Relaxed structures: Ru3Ga

In Ru3Ga, one Ga atom in 6 was replaced by Al, Si or Sn. All runs used one cell of 24 atoms, in which the atoms and the lattice relaxed.

Al substituting for Ga in Ru3Ga (P63/mmc), 1 in 6, spin-polarized, relaxed in PBE (VASP):
{"group": "R32", "cell": {"a": 9.444, "c": 13.061}, "sites": [["Al", "3a", 0, 0, 0], ["Ga", "6c", 0, 0, 0.3328], ["Ga", "9e", 0, 0.6663, 0.5], ["Ru", "9d", 0, 0.5034, 0], ["Ru", "9e", 0, 0.1634, 0.5], ["Ru", "18f", 0.0004, 0.1638, 0.1657], ["Ru", "18f", 0.0007, 0.5035, 0.6667]]}

Si substituting for Ga in Ru3Ga (P63/mmc), 1 in 6, spin-polarized, relaxed in PBE (VASP):
{"group": "R32", "cell": {"a": 9.437, "c": 13.014}, "sites": [["Ga", "6c", 0, 0, 0.331], ["Ga", "9e", 0, 0.6681, 0.5], ["Ru", "9d", 0, 0.5015, 0], ["Ru", "9e", 0, 0.1631, 0.5], ["Ru", "18f", 0.0005, 0.1637, 0.1624], ["Ru", "18f", 0.003, 0.5055, 0.6659], ["Si", "3a", 0, 0, 0]]}

Sn substituting for Ga in Ru3Ga (P63/mmc), 1 in 6, spin-polarized, relaxed in PBE (VASP):
{"group": "R32", "cell": {"a": 9.499, "c": 13.161}, "sites": [["Ga", "6c", 0, 0, 0.3335], ["Ga", "9e", 0, 0.6658, 0.5], ["Ru", "9d", 0, 0.5043, 0], ["Ru", "9e", 0, 0.1629, 0.5], ["Ru", "18f", 0.0007, 0.1675, 0.8289], ["Ru", "18f", 0.0058, 0.5062, 0.332], ["Sn", "3a", 0, 0, 0]]}
